Relaxed structures from a DFT study of In on Zr's site in ZrO2 (Pca21)

They can include metastable forms and reference structures, such as a clean host or a free molecule. Learned potentials proposed many of the starting structures, and made any amorphous part.

A periodic cell (InO64Zr31, charge -1), relaxed in r2SCAN:
96
Lattice="10.5722 0 0 5.2861 -10.1442 0 5.2861 0 -10.1948" pbc="T T T"
In 10.735 -8.928 -10.158
O 14.633 -9.956 -8.922
O 19.897 -9.965 -8.918
O 11.994 -5.26 -8.921
O 17.282 -5.266 -8.912
O 9.35 -4.879 -8.919
O 14.641 -4.885 -8.915
O 6.721 -0.215 -8.886
O 11.981 -0.198 -8.925
O 16.57 -7.962 -8.368
O 8.636 -7.254 -8.361
O 13.932 -7.267 -8.378
O 5.988 -2.892 -8.36
O 11.283 -2.887 -8.368
O 8.639 -2.195 -8.367
O 13.925 -2.198 -8.365
O 11.3 -7.943 -8.256
Zr 18.35 -8.972 -7.672
Zr 15.7 -6.258 -7.657
Zr 7.765 -3.889 -7.654
Zr 13.055 -3.892 -7.651
Zr 5.126 -1.171 -7.663
Zr 10.405 -1.186 -7.662
Zr 13.047 -8.961 -7.645
Zr 10.407 -6.256 -7.641
O 9.153 -9.951 -6.367
O 14.438 -9.963 -6.373
O 6.502 -5.262 -6.365
O 11.791 -5.26 -6.363
O 9.142 -4.88 -6.361
O 14.435 -4.885 -6.369
O 6.503 -0.195 -6.352
O 11.797 -0.193 -6.384
O 7.232 -7.959 -5.828
O 12.533 -7.974 -5.778
O 15.156 -7.262 -5.831
O 9.873 -7.248 -5.796
O 7.223 -2.885 -5.82
O 12.512 -2.885 -5.816
O 4.582 -2.189 -5.82
O 9.871 -2.191 -5.824
Zr 10.74 -8.957 -5.098
Zr 16.028 -8.965 -5.117
Zr 8.091 -6.263 -5.095
Zr 13.384 -6.258 -5.097
Zr 5.449 -3.889 -5.1
Zr 10.735 -3.885 -5.093
Zr 8.095 -1.185 -5.099
Zr 13.384 -1.181 -5.106
O 9.358 -9.959 -3.821
O 14.651 -9.955 -3.833
O 6.721 -5.252 -3.819
O 12.003 -5.259 -3.817
O 9.361 -4.886 -3.815
O 14.648 -4.89 -3.817
O 6.72 -0.19 -3.812
O 11.997 -0.184 -3.839
O 11.273 -7.961 -3.261
O 5.994 -7.949 -3.3
O 8.639 -7.263 -3.273
O 13.921 -7.263 -3.28
O 5.992 -2.879 -3.275
O 11.278 -2.881 -3.266
O 3.347 -2.186 -3.27
O 8.641 -2.197 -3.285
Zr 10.411 -6.262 -2.55
Zr 7.769 -3.885 -2.55
Zr 5.126 -1.177 -2.551
Zr 7.75 -8.965 -2.546
Zr 13.063 -8.966 -2.547
Zr 5.122 -6.272 -2.533
Zr 13.053 -3.885 -2.547
Zr 10.417 -1.165 -2.538
O 14.385 -10.012 -1.309
O 9.155 -9.944 -1.273
O 11.794 -5.266 -1.271
O 6.498 -5.241 -1.275
O 3.86 -4.858 -1.273
O 9.143 -4.887 -1.272
O 1.254 -0.225 -1.289
O 6.487 -0.187 -1.27
O 7.244 -7.924 -0.767
O 12.508 -7.967 -0.716
O 4.552 -7.219 -0.744
O 9.881 -7.249 -0.717
O 1.941 -2.899 -0.706
O 7.216 -2.879 -0.728
O 4.576 -2.179 -0.722
O 9.867 -2.206 -0.721
Zr 10.729 -8.96 -0.009
Zr 8.083 -6.261 -0.01
Zr 13.393 -6.266 -0.011
Zr 5.44 -3.884 -0.01
Zr 10.736 -3.893 -0.001
Zr 2.79 -1.169 -0.014
Zr 8.092 -1.179 -0.008

A periodic cell (InO64Zr31, charge +1), relaxed in r2SCAN:
96
Lattice="10.5722 0 0 5.2861 -10.1442 0 5.2861 0 -10.1948" pbc="T T T"
Zr 13.421 -6.11 -10.17
Zr 16.004 -3.829 -10.181
Zr 13.333 -1.185 -10.187
Zr 18.521 -6.195 -10.108
In 10.666 -9.192 -10.036
O 14.637 -9.951 -8.929
O 11.972 -5.264 -8.913
O 17.247 -5.23 -8.882
O 9.321 -4.886 -8.914
O 14.628 -4.874 -8.905
O 6.727 -0.266 -8.865
O 11.956 -0.181 -8.922
O 19.838 -10.042 -8.84
O 8.699 -7.319 -8.494
O 16.596 -7.904 -8.431
O 13.919 -7.267 -8.411
O 11.267 -2.889 -8.388
O 8.643 -2.19 -8.375
O 13.908 -2.234 -8.36
O 11.287 -7.997 -8.255
O 5.976 -2.902 -8.323
Zr 18.333 -8.98 -7.663
Zr 10.397 -1.191 -7.655
Zr 13.045 -8.954 -7.634
Zr 10.408 -6.279 -7.647
Zr 15.671 -6.263 -7.624
Zr 7.775 -3.858 -7.617
Zr 13.025 -3.885 -7.619
Zr 5.11 -1.215 -7.598
O 14.43 -9.968 -6.374
O 6.491 -5.259 -6.366
O 9.136 -4.901 -6.361
O 14.413 -4.896 -6.357
O 11.788 -0.196 -6.385
O 9.134 -9.957 -6.336
O 11.773 -5.277 -6.343
O 6.496 -0.194 -6.338
O 7.207 -7.943 -5.895
O 12.528 -7.973 -5.768
O 9.846 -7.27 -5.833
O 15.132 -7.266 -5.835
O 7.218 -2.875 -5.807
O 12.487 -2.889 -5.814
O 4.557 -2.194 -5.801
O 9.854 -2.203 -5.821
Zr 10.731 -8.959 -5.103
Zr 16.015 -8.969 -5.132
Zr 8.088 -6.28 -5.114
Zr 13.365 -6.26 -5.069
Zr 5.445 -3.883 -5.119
Zr 10.725 -3.889 -5.08
Zr 8.088 -1.169 -5.091
Zr 13.365 -1.198 -5.102
O 9.339 -9.96 -3.813
O 14.647 -9.943 -3.825
O 12.004 -5.26 -3.784
O 6.712 -5.24 -3.845
O 9.344 -4.887 -3.811
O 14.639 -4.849 -3.816
O 6.701 -0.187 -3.808
O 11.98 -0.196 -3.847
O 6.061 -7.932 -3.394
O 11.289 -7.936 -3.27
O 8.646 -7.278 -3.298
O 5.997 -2.868 -3.291
O 3.329 -2.189 -3.251
O 8.65 -2.163 -3.26
O 14.001 -7.266 -3.23
O 11.288 -2.888 -3.234
Zr 5.222 -6.218 -2.664
Zr 7.759 -9.012 -2.63
Zr 13.058 -8.957 -2.565
Zr 10.39 -6.255 -2.556
Zr 7.765 -3.852 -2.563
Zr 5.12 -1.186 -2.557
Zr 13.058 -3.901 -2.516
Zr 10.409 -1.162 -2.541
O 14.382 -9.965 -1.271
O 9.124 -9.92 -1.264
O 6.53 -5.167 -1.314
O 3.877 -5.129 -1.252
O 9.162 -4.817 -1.261
O 1.272 -0.179 -1.289
O 6.465 -0.164 -1.265
O 11.736 -5.254 -1.235
O 6.995 -7.72 -0.857
O 5.508 -7.384 -0.817
O 9.74 -7.286 -0.753
O 4.551 -2.233 -0.761
O 12.566 -7.921 -0.739
O 1.965 -2.93 -0.676
O 7.211 -2.862 -0.726
O 9.889 -2.132 -0.687
Zr 10.719 -8.956 -0.009
Zr 5.432 -3.901 -0.002
Zr 2.811 -1.177 -0.011

A periodic cell (InO128Zr63, charge -1), relaxed in r2SCAN:
192
Lattice="0 10.1442 10.1948 0 10.1442 -10.1948 -10.5722 10.1442 0" pbc="T T T"
O -1.253 10.321 -8.917
O -3.865 15.033 -8.917
O -6.504 15.401 -8.918
O -9.129 20.072 -8.88
O -1.94 13.038 -8.359
O -7.217 18.093 -8.368
Zr -0.16 8.975 -7.664
Zr -2.796 11.321 -7.669
Zr -5.443 14.033 -7.655
Zr -8.093 16.404 -7.651
O -1.423 10.336 -6.368
O -4.072 15.03 -6.368
O -6.716 15.399 -6.369
O -9.356 20.094 -6.35
O -0.708 7.954 -5.821
O -3.346 12.33 -5.822
O -5.992 13.026 -5.828
O -0.705 13.041 -5.793
O -8.635 17.401 -5.817
O -3.355 17.409 -5.826
O -5.997 18.096 -5.821
O -8.616 22.463 -5.776
Zr -2.475 8.961 -5.107
Zr -5.122 11.33 -5.106
Zr -7.769 14.029 -5.097
Zr -2.484 14.029 -5.101
Zr -10.413 16.399 -5.1
Zr -5.125 16.4 -5.103
Zr -7.772 19.105 -5.102
Zr -10.407 21.476 -5.103
O -1.215 5.253 -3.819
O -3.857 9.957 -3.824
O -6.499 10.327 -3.824
O -1.214 10.333 -3.82
O -9.139 15.035 -3.821
O -3.858 15.033 -3.819
O -6.5 15.406 -3.821
O -1.216 15.401 -3.816
O -9.146 20.101 -3.811
O -3.858 20.102 -3.82
O -6.504 20.477 -3.818
O -9.144 25.177 -3.814
O -1.935 7.956 -3.274
O -4.575 12.334 -3.277
O -7.213 13.022 -3.283
O -1.94 13.03 -3.264
O -9.866 17.41 -3.276
O -4.58 17.407 -3.276
O -7.225 18.101 -3.272
O -1.932 18.089 -3.291
O -9.87 22.475 -3.261
O -7.224 23.179 -3.264
Zr -2.804 6.255 -2.557
Zr -5.449 8.964 -2.552
Zr -0.162 8.961 -2.553
Zr -2.805 11.327 -2.556
Zr -5.451 14.029 -2.556
Zr -0.163 14.035 -2.552
Zr -8.094 16.397 -2.553
Zr -2.801 16.406 -2.552
Zr -5.451 19.105 -2.554
Zr -8.093 21.476 -2.554
Zr -0.168 3.872 -2.537
Zr -8.107 11.325 -2.546
O -1.432 5.286 -1.272
O -4.066 9.958 -1.273
O -6.697 10.342 -1.274
O -1.427 10.333 -1.273
O -4.071 15.027 -1.273
O -9.362 15.051 -1.276
O -6.715 15.403 -1.272
O -1.43 15.399 -1.27
O -9.36 20.105 -1.27
O -4.097 20.105 -1.271
O -6.725 20.474 -1.271
O -9.358 25.171 -1.268
O -0.746 2.928 -0.751
O -8.61 12.37 -0.771
O -3.357 7.266 -0.729
O -5.998 7.955 -0.73
O -0.708 7.962 -0.722
O -3.348 12.33 -0.725
O -5.979 13.036 -0.722
O -0.71 13.028 -0.722
O -8.643 17.414 -0.728
O -3.358 17.403 -0.731
O -6 18.097 -0.725
O -0.709 18.084 -0.723
O -8.639 22.478 -0.722
O -3.363 22.474 -0.723
O -5.999 23.172 -0.727
O -8.628 27.535 -0.707
Zr -2.469 3.881 -0.008
Zr -5.128 6.257 -0.004
Zr -7.78 8.977 -0.011
Zr -2.483 8.96 -0.008
Zr -5.128 11.329 -0.008
In -10.407 11.361 0.038
Zr -7.775 14.028 -0.008
Zr -2.486 14.033 -0.006
Zr -10.418 16.399 -0.007
Zr -5.125 16.398 -0.008
Zr -7.772 19.104 -0.004
Zr -2.485 19.109 -0.009
Zr -10.413 21.473 -0.006
Zr -5.131 21.473 -0.006
Zr -7.768 24.18 -0.007
Zr -10.41 26.548 0
O -1.222 5.269 1.278
O -3.86 9.958 1.275
O -6.501 10.33 1.276
O -1.219 10.331 1.273
O -9.149 15.03 1.276
O -3.861 15.03 1.277
O -6.5 15.409 1.281
O -1.217 15.399 1.277
O -9.15 20.102 1.274
O -3.876 20.095 1.273
O -6.51 20.476 1.277
O -9.144 25.167 1.281
O -4.577 7.266 1.821
O -1.938 7.956 1.821
O -4.576 12.334 1.823
O -7.213 13.024 1.819
O -1.935 13.025 1.82
O -9.864 17.407 1.824
O -4.578 17.406 1.823
O -7.224 18.098 1.825
O -1.932 18.093 1.826
O -9.865 22.477 1.821
O -4.577 22.476 1.823
O -7.218 23.169 1.818
O -9.871 27.541 1.835
O -9.845 12.349 1.945
Zr -2.807 6.252 2.541
Zr -5.453 8.96 2.543
Zr -0.164 8.96 2.54
Zr -2.807 11.328 2.543
Zr -5.451 14.032 2.541
Zr -0.161 14.033 2.544
Zr -8.093 16.396 2.544
Zr -2.803 16.402 2.542
Zr -5.447 19.106 2.539
Zr -8.09 21.472 2.54
Zr -0.167 3.891 2.555
Zr -8.096 11.328 2.552
O -1.432 5.266 3.835
O -4.071 9.957 3.825
O -6.71 10.328 3.83
O -1.428 10.328 3.818
O -9.357 15.033 3.834
O -4.072 15.031 3.825
O -6.714 15.404 3.827
O -1.429 15.403 3.825
O -9.355 20.102 3.816
O -4.066 20.102 3.821
O -6.712 20.475 3.823
O -9.36 25.172 3.828
O -0.707 7.954 4.365
O -3.354 12.334 4.367
O -5.993 13.029 4.373
O -0.713 13.023 4.36
O -8.638 17.409 4.373
O -3.352 17.406 4.372
O -5.994 18.099 4.369
O -8.636 22.481 4.359
Zr -2.478 8.96 5.094
Zr -5.125 11.327 5.092
Zr -7.768 14.035 5.099
Zr -2.48 14.031 5.091
Zr -10.412 16.406 5.103
Zr -5.125 16.401 5.092
Zr -7.768 19.108 5.093
Zr -10.41 21.471 5.085
O -1.211 10.332 6.36
O -3.86 15.03 6.371
O -6.501 15.405 6.377
O -9.149 20.106 6.359
O -4.587 12.334 6.917
O -1.941 13.02 6.903
O -9.865 17.41 6.928
O -4.58 17.408 6.918
O -7.223 18.1 6.92
O -9.863 22.486 6.894
Zr -2.8 11.323 7.647
Zr -5.444 14.032 7.642
Zr -8.095 16.408 7.649
Zr -0.158 8.981 7.657
O -1.485 10.27 8.881
O -4.07 15.032 8.923
O -6.713 15.403 8.922
O -9.317 20.063 8.904

A periodic cell (InO128Zr63, charge +1), relaxed in r2SCAN:
192
Lattice="0 10.1442 10.1948 0 10.1442 -10.1948 -10.5722 10.1442 0" pbc="T T T"
O -3.891 15.068 -8.88
O -6.504 15.402 -8.911
O -9.122 20.017 -8.856
O -1.304 10.237 -8.826
O -1.87 12.976 -8.477
O -7.201 18.08 -8.393
Zr -8.086 16.399 -7.656
Zr -0.165 8.91 -7.596
Zr -2.803 11.313 -7.643
Zr -5.464 14.036 -7.637
O -4.079 15.041 -6.359
O -6.718 15.399 -6.362
O -1.438 10.326 -6.329
O -9.36 20.101 -6.341
O -0.721 7.953 -5.796
O -3.362 12.348 -5.846
O -5.996 13.021 -5.839
O -0.726 13.023 -5.831
O -8.638 17.421 -5.834
O -3.35 17.413 -5.802
O -5.999 18.101 -5.823
O -8.624 22.475 -5.786
Zr -2.494 8.956 -5.079
Zr -5.12 11.332 -5.108
Zr -7.763 14.011 -5.118
Zr -2.491 14.036 -5.098
Zr -10.396 16.41 -5.127
Zr -5.134 16.409 -5.092
Zr -7.769 19.122 -5.1
Zr -10.416 21.474 -5.096
O -1.201 5.298 -3.819
O -3.869 9.966 -3.816
O -6.514 10.33 -3.837
O -1.219 10.329 -3.802
O -3.87 15.029 -3.816
O -9.128 15.053 -3.849
O -6.508 15.405 -3.814
O -1.224 15.401 -3.819
O -9.147 20.108 -3.81
O -3.854 20.103 -3.819
O -6.496 20.497 -3.821
O -9.147 25.18 -3.818
O -1.945 7.947 -3.254
O -4.577 12.34 -3.284
O -7.204 13.012 -3.308
O -1.942 13.024 -3.277
O -9.847 17.421 -3.295
O -4.582 17.412 -3.264
O -7.211 18.134 -3.268
O -1.928 18.099 -3.27
O -9.868 22.486 -3.269
O -7.213 23.183 -3.259
Zr -0.049 3.933 -2.675
Zr -5.445 8.96 -2.566
Zr -0.163 8.959 -2.556
Zr -8.096 11.279 -2.641
Zr -5.459 14.031 -2.562
Zr -8.078 16.446 -2.56
Zr -2.808 16.397 -2.564
Zr -5.439 19.127 -2.552
Zr -8.095 21.48 -2.556
Zr -2.784 6.238 -2.516
Zr -2.807 11.333 -2.544
Zr -0.166 14.034 -2.549
O -1.4 5.01 -1.253
O -4.08 9.952 -1.268
O -1.438 10.316 -1.261
O -6.725 10.377 -1.281
O -4.075 15.014 -1.265
O -9.319 15.133 -1.315
O -1.432 15.411 -1.27
O -6.674 15.46 -1.269
O -9.367 20.106 -1.271
O -4.073 20.132 -1.267
O -6.713 20.493 -1.275
O -9.364 25.176 -1.271
O -8.853 12.593 -0.881
O -0.738 7.893 -0.76
O -10.33 12.901 -0.839
O -3.329 7.227 -0.694
O -5.985 7.981 -0.739
O -3.398 12.35 -0.733
O -6.13 13.001 -0.75
O -0.731 13.018 -0.736
O -8.632 17.437 -0.716
O -3.347 17.398 -0.737
O -5.979 18.127 -0.712
O -0.694 18.115 -0.699
O -8.636 22.483 -0.724
O -3.221 22.506 -0.733
O -5.959 23.18 -0.721
O -8.636 27.55 -0.716
Zr -5.16 6.293 0.01
Zr -7.762 8.969 -0.016
Zr -2.494 8.962 -0.001
Zr -5.14 11.332 -0.006
Zr -2.486 14.038 -0.004
Zr -7.713 14.183 0.027
Zr -10.41 16.397 0.002
Zr -5.099 16.427 -0.01
Zr -7.762 19.124 -0.009
Zr -2.503 19.086 0.011
Zr -10.415 21.475 -0.009
Zr -5.111 21.479 -0.005
Zr -7.767 24.178 -0.008
Zr -10.415 26.542 0.002
Zr -2.613 3.954 0.094
In -10.471 11.095 0.158
O -1.243 5.264 1.28
O -3.869 9.968 1.271
O -6.511 10.337 1.274
O -1.22 10.326 1.27
O -9.156 15.039 1.28
O -3.87 15.026 1.286
O -6.507 15.44 1.284
O -1.218 15.386 1.275
O -9.148 20.103 1.266
O -3.878 20.105 1.285
O -6.488 20.494 1.267
O -9.139 25.164 1.271
O -4.572 7.284 1.831
O -1.936 7.968 1.824
O -4.587 12.34 1.822
O -7.221 13.042 1.79
O -1.937 13.019 1.817
O -9.87 17.406 1.817
O -4.573 17.412 1.82
O -1.935 18.048 1.83
O -7.23 18.121 1.844
O -9.866 22.474 1.815
O -4.526 22.528 1.782
O -7.208 23.167 1.814
O -9.844 12.308 1.919
O -9.878 27.51 1.856
Zr -0.155 3.871 2.55
Zr -5.456 8.972 2.549
Zr -0.16 8.966 2.537
Zr -2.807 11.33 2.54
Zr -0.157 14.029 2.538
Zr -5.446 19.107 2.539
Zr -8.086 21.468 2.524
Zr -2.798 6.296 2.581
Zr -8.091 11.343 2.564
Zr -5.449 14.033 2.558
Zr -8.098 16.423 2.568
Zr -2.809 16.381 2.557
O -1.433 5.251 3.83
O -4.065 9.963 3.826
O -6.708 10.333 3.831
O -1.422 10.332 3.818
O -9.36 15.031 3.83
O -6.713 15.406 3.829
O -1.425 15.396 3.832
O -9.344 20.089 3.807
O -4.071 20.105 3.829
O -6.704 20.475 3.815
O -9.352 25.169 3.819
O -4.069 15.017 3.851
O -8.629 22.473 4.323
O -0.712 7.947 4.36
O -3.338 12.337 4.381
O -5.995 13.024 4.367
O -0.705 13.034 4.37
O -8.644 17.402 4.377
O -3.353 17.404 4.378
O -5.988 18.093 4.377
Zr -2.47 8.969 5.1
Zr -5.115 11.332 5.096
Zr -7.767 14.039 5.104
Zr -2.469 14.027 5.112
Zr -10.421 16.397 5.101
Zr -5.112 16.4 5.108
Zr -7.755 19.094 5.068
Zr -10.406 21.466 5.054
O -9.147 20.086 6.34
O -1.198 10.333 6.372
O -3.833 15.029 6.407
O -6.494 15.408 6.38
O -9.79 22.503 6.794
O -4.546 12.352 6.921
O -9.869 17.41 6.929
O -4.553 17.402 6.942
O -7.215 18.102 6.918
O -1.841 13.019 6.952
Zr -2.776 11.328 7.63
Zr -5.445 14.038 7.645
Zr -8.098 16.406 7.646
Zr -0.156 8.966 7.658
O -1.466 10.298 8.924
O -6.724 15.414 8.93
O -9.295 20.126 8.894
O -4.104 15.054 8.956

A periodic cell (InO64Zr31, charge +1), relaxed in r2SCAN:
96
Lattice="10.5722 0 0 5.2861 -10.1442 0 5.2861 0 -10.1948" pbc="T T T"
Zr 13.321 -1.225 -10.192
Zr 13.463 -6.105 -10.066
O 12.256 -7.914 -9.731
O 19.845 -9.971 -8.924
O 14.621 -9.926 -8.946
O 17.294 -5.253 -8.914
O 11.97 -5.217 -8.872
O 9.333 -4.829 -8.923
O 14.642 -4.842 -8.916
O 6.657 -0.237 -8.924
O 11.958 -0.178 -8.949
O 11.408 -7.845 -8.483
O 16.595 -7.935 -8.402
O 8.7 -7.261 -8.39
O 5.985 -2.898 -8.366
O 11.285 -2.856 -8.409
O 8.621 -2.149 -8.369
O 13.909 -2.182 -8.35
O 13.978 -7.153 -8.175
Zr 13.11 -8.982 -7.703
Zr 18.342 -8.964 -7.676
Zr 7.749 -3.848 -7.654
Zr 5.133 -1.171 -7.679
Zr 10.412 -1.18 -7.677
Zr 15.749 -6.249 -7.612
Zr 10.356 -6.113 -7.631
Zr 13.049 -3.857 -7.607
O 9.179 -9.946 -6.395
O 14.459 -9.931 -6.39
O 9.152 -4.862 -6.366
O 14.453 -4.862 -6.359
O 6.534 -0.165 -6.406
O 11.809 -0.183 -6.415
O 6.537 -5.249 -6.346
O 11.777 -5.234 -6.346
O 12.507 -7.952 -5.863
O 9.876 -7.267 -5.896
O 7.244 -7.977 -5.809
O 7.222 -2.871 -5.817
O 12.499 -2.886 -5.812
O 4.602 -2.19 -5.831
O 9.88 -2.181 -5.843
O 15.22 -7.229 -5.748
Zr 13.412 -1.202 -5.168
Zr 10.763 -8.954 -5.144
Zr 16.026 -8.972 -5.111
Zr 8.096 -6.276 -5.099
Zr 13.39 -6.267 -5.126
Zr 5.453 -3.895 -5.091
Zr 10.729 -3.871 -5.065
Zr 8.108 -1.181 -5.121
O 9.361 -9.986 -3.868
O 11.999 -0.245 -3.898
O 14.661 -9.977 -3.838
O 6.719 -5.282 -3.816
O 12.008 -5.279 -3.815
O 9.368 -4.939 -3.819
O 14.642 -4.895 -3.817
O 6.715 -0.204 -3.842
O 11.258 -7.967 -3.298
O 8.64 -7.3 -3.283
O 13.931 -7.297 -3.319
O 3.351 -2.196 -3.297
O 8.664 -2.24 -3.312
O 6.049 -8.005 -3.197
O 6 -2.915 -3.245
O 11.276 -2.907 -3.246
Zr 7.824 -9.09 -2.721
Zr 13.032 -8.97 -2.583
Zr 5.117 -6.296 -2.559
Zr 7.781 -3.926 -2.568
Zr 13.072 -3.904 -2.568
Zr 5.127 -1.218 -2.564
Zr 10.401 -1.204 -2.555
Zr 10.41 -6.274 -2.542
O 14.307 -10.067 -1.342
O 9.118 -9.934 -1.303
O 11.807 -5.283 -1.266
O 3.889 -4.88 -1.276
O 9.21 -4.843 -1.27
O 6.453 -0.199 -1.284
O 1.265 -0.074 -1.349
O 6.571 -5.369 -1.243
O 12.433 -7.93 -0.771
O 4.531 -7.275 -0.788
O 9.648 -7.327 -0.723
O 1.942 -2.863 -0.745
O 7.23 -2.938 -0.742
O 4.577 -2.18 -0.724
O 9.893 -2.152 -0.692
In 5.24 -9.085 -0.108
Zr 10.732 -8.97 -0.031
Zr 13.396 -6.271 -0.016
Zr 5.452 -3.894 -0.037
Zr 10.779 -3.864 -0.023
Zr 2.777 -1.156 -0.018

A periodic cell (InO64Zr31, charge +1), relaxed in HSE06:
96
Lattice="10.5722 0 0 5.2861 -10.1442 0 5.2861 0 -10.1948" pbc="T T T"
Zr 16.003 -8.949 -10.19
Zr 10.716 -3.894 -10.18
Zr 16.003 -3.824 -10.171
Zr 13.33 -1.191 -10.174
Zr 18.508 -6.191 -10.094
Zr 13.427 -6.117 -10.149
In 10.67 -9.201 -10.03
O 14.651 -9.964 -8.926
O 11.985 -5.246 -8.907
O 17.259 -5.212 -8.871
O 9.333 -4.897 -8.908
O 14.643 -4.888 -8.899
O 6.743 -0.251 -8.857
O 11.971 -0.165 -8.918
O 19.846 -10.056 -8.829
O 8.706 -7.327 -8.506
O 16.605 -7.887 -8.446
O 13.932 -7.279 -8.42
O 11.276 -2.869 -8.399
O 8.653 -2.205 -8.388
O 13.913 -2.247 -8.371
O 11.309 -7.969 -8.279
O 5.986 -2.879 -8.341
Zr 18.332 -8.973 -7.653
Zr 13.041 -8.946 -7.621
Zr 10.404 -6.283 -7.636
Zr 15.672 -6.268 -7.611
Zr 7.773 -3.851 -7.601
Zr 13.02 -3.881 -7.606
Zr 5.107 -1.221 -7.584
Zr 10.393 -1.192 -7.641
O 14.415 -9.982 -6.367
O 6.469 -5.239 -6.355
O 9.112 -4.915 -6.351
O 14.393 -4.912 -6.351
O 11.771 -0.18 -6.382
O 9.115 -9.975 -6.329
O 11.751 -5.261 -6.336
O 6.476 -0.174 -6.333
O 7.196 -7.922 -5.918
O 9.832 -7.291 -5.856
O 15.118 -7.283 -5.852
O 12.512 -7.952 -5.784
O 7.198 -2.853 -5.824
O 12.472 -2.875 -5.825
O 4.54 -2.213 -5.818
O 9.839 -2.221 -5.836
Zr 10.731 -8.954 -5.088
Zr 16.015 -8.963 -5.125
Zr 8.089 -6.288 -5.101
Zr 13.366 -6.265 -5.058
Zr 5.443 -3.878 -5.103
Zr 10.72 -3.887 -5.066
Zr 8.088 -1.17 -5.08
Zr 13.363 -1.205 -5.091
O 9.35 -9.976 -3.807
O 14.663 -9.96 -3.82
O 6.724 -5.231 -3.831
O 12.021 -5.248 -3.778
O 9.359 -4.905 -3.802
O 14.656 -4.866 -3.812
O 6.714 -0.172 -3.803
O 11.994 -0.185 -3.844
O 6.084 -7.913 -3.426
O 11.302 -7.918 -3.285
O 8.669 -7.304 -3.322
O 6.008 -2.852 -3.302
O 3.344 -2.21 -3.269
O 8.66 -2.185 -3.281
O 14.017 -7.285 -3.243
O 11.297 -2.876 -3.249
Zr 5.229 -6.216 -2.662
Zr 7.764 -9.014 -2.628
Zr 13.056 -8.954 -2.554
Zr 10.389 -6.261 -2.543
Zr 13.055 -3.899 -2.506
Zr 7.762 -3.847 -2.547
Zr 5.119 -1.19 -2.543
Zr 10.405 -1.173 -2.532
O 14.36 -9.989 -1.271
O 9.109 -9.941 -1.26
O 6.504 -5.146 -1.305
O 1.26 -0.171 -1.29
O 6.447 -0.144 -1.259
O 11.721 -5.236 -1.229
O 3.856 -5.145 -1.249
O 9.143 -4.832 -1.249
O 7.021 -7.692 -0.906
O 5.584 -7.434 -0.862
O 12.565 -7.903 -0.755
O 9.748 -7.292 -0.762
O 4.54 -2.248 -0.773
O 1.947 -2.909 -0.695
O 7.197 -2.84 -0.743
O 9.871 -2.152 -0.705
Zr 2.81 -1.182 0

A periodic cell (InO64Zr31, charge -1), relaxed in HSE06:
96
Lattice="10.5722 0 0 5.2861 -10.1442 0 5.2861 0 -10.1948" pbc="T T T"
Zr 16.014 -8.959 -10.193
Zr 13.378 -6.26 -10.191
Zr 18.677 -6.265 -10.19
Zr 10.73 -3.883 -10.191
Zr 16.026 -3.889 -10.185
In 10.744 -8.929 -10.148
O 14.65 -9.973 -8.92
O 19.901 -9.985 -8.912
O 12.012 -5.244 -8.918
O 17.293 -5.249 -8.91
O 9.364 -4.893 -8.916
O 14.656 -4.895 -8.91
O 6.741 -0.208 -8.873
O 11.995 -0.183 -8.924
O 16.577 -7.948 -8.38
O 8.645 -7.267 -8.37
O 13.942 -7.279 -8.386
O 5.999 -2.878 -8.372
O 11.291 -2.871 -8.378
O 8.65 -2.212 -8.377
O 13.934 -2.207 -8.375
O 11.312 -7.92 -8.261
Zr 18.344 -8.966 -7.661
Zr 5.13 -1.175 -7.654
Zr 10.401 -1.189 -7.65
Zr 13.046 -8.96 -7.636
Zr 10.405 -6.253 -7.629
Zr 15.698 -6.259 -7.647
Zr 7.762 -3.888 -7.641
Zr 13.052 -3.886 -7.642
O 9.138 -9.968 -6.368
O 14.427 -9.978 -6.37
O 6.486 -5.249 -6.363
O 11.781 -5.243 -6.359
O 9.127 -4.894 -6.358
O 14.421 -4.898 -6.366
O 11.785 -0.179 -6.381
O 6.491 -0.18 -6.347
O 12.522 -7.957 -5.788
O 7.223 -7.945 -5.839
O 9.864 -7.263 -5.806
O 15.147 -7.276 -5.842
O 7.216 -2.871 -5.829
O 12.503 -2.872 -5.827
O 4.572 -2.203 -5.83
O 9.863 -2.205 -5.836
Zr 10.743 -8.955 -5.088
Zr 16.031 -8.961 -5.106
Zr 8.094 -6.264 -5.085
Zr 13.39 -6.26 -5.084
Zr 5.455 -3.886 -5.09
Zr 10.736 -3.882 -5.084
Zr 8.101 -1.19 -5.089
Zr 13.387 -1.187 -5.096
O 9.373 -9.978 -3.823
O 14.664 -9.97 -3.833
O 6.739 -5.235 -3.819
O 12.017 -5.245 -3.817
O 9.377 -4.901 -3.815
O 14.662 -4.902 -3.817
O 6.731 -0.177 -3.812
O 12.012 -0.171 -3.838
O 6.004 -7.934 -3.311
O 11.281 -7.946 -3.272
O 8.649 -7.276 -3.283
O 13.928 -7.277 -3.286
O 5.999 -2.864 -3.285
O 11.288 -2.869 -3.277
O 3.357 -2.203 -3.282
O 8.648 -2.212 -3.298
Zr 7.746 -8.96 -2.538
Zr 13.057 -8.966 -2.541
Zr 5.123 -6.273 -2.531
Zr 10.407 -6.262 -2.544
Zr 7.767 -3.882 -2.545
Zr 13.048 -3.883 -2.54
Zr 5.121 -1.183 -2.542
Zr 10.414 -1.171 -2.531
O 9.139 -9.96 -1.273
O 14.357 -10.04 -1.32
O 11.778 -5.25 -1.271
O 6.485 -5.226 -1.273
O 3.846 -4.876 -1.271
O 9.13 -4.9 -1.271
O 1.245 -0.218 -1.296
O 6.467 -0.171 -1.27
O 7.245 -7.899 -0.78
O 4.531 -7.225 -0.761
O 12.496 -7.951 -0.728
O 9.872 -7.263 -0.73
O 1.933 -2.884 -0.72
O 7.203 -2.868 -0.742
O 4.565 -2.196 -0.734
O 9.856 -2.221 -0.734
Zr 2.79 -1.17 0
Zr 8.091 -1.187 -0.001
